Computed properties of Mg6Pd8SbAs (P2/m)

This crystal was derived from Mg3Pd4Sb (R-3m) by replacing 50% of the Sb by As in an ordered pattern.

VASP relaxed the cell in r2SCAN, with PBE PAW potentials (Mg, As, Pd, Sb), a 450 eV cutoff, Gaussian smearing of 0.1 eV. A copy was also relaxed with the machine-learned potential PET-OMAD-S.

Computing times, on virtual CPUs of a shared Intel Xeon server
Method | k-points | One run
r2SCAN (VASP) | 8×5×5 | 3.6 min on 6 CPUs
rMS-RPBEl (VASP) | 8×5×5 | 5.9 min on 4 CPUs
PET-OMAD-S | n/a | under 1 s on 1 CPU
One run is the wall time to compute the 16-atom cell from scratch, at fixed geometry with those k-points, plus any analysis of its bands, orbitals and charges, which differs between methods.

The density of states is a broadened average over interpolated bands, and can be 20% or more from the value at the Fermi level itself. The k-mesh alone can make changes of about 3% in the density of states, so its trend here is hardly resolved.

{"space_group": "P2/m (No. 10)", "abc_angstrom": [7.768, 4.489, 7.787], "angles": [90, 109.67, 90], "sites": [["Mg", "1a", 0, 0, 0], ["Mg", "1f", 0, 0.5, 0.5], ["Mg", "2m", 0.2433, 0, 0.7469], ["Mg", "2n", 0.2449, 0.5, 0.2502], ["Pd", "2m", 0.3757, 0, 0.1332], ["Pd", "2n", 0.3771, 0.5, 0.6212], ["Pd", "2n", 0.1233, 0.5, 0.875], ["Pd", "2m", 0.1292, 0, 0.3768], ["As", "1g", 0.5, 0, 0.5], ["Sb", "1e", 0.5, 0.5, 0]]}

Method | Formation energy (eV/atom) | Volume per atom (Å³) | Bulk modulus (GPa) | Density of states within 0.4 eV of E_F (states/eV per atom)
r2SCAN | −0.655 | 15.98 | n/a | 0.32
PET-OMAD-S | −0.646 | 15.78 | 109 | n/a

It has no band gap in r2SCAN.

At 0 K, PET-OMAD-S finds no imaginary vibration in a supercell of 32 atoms.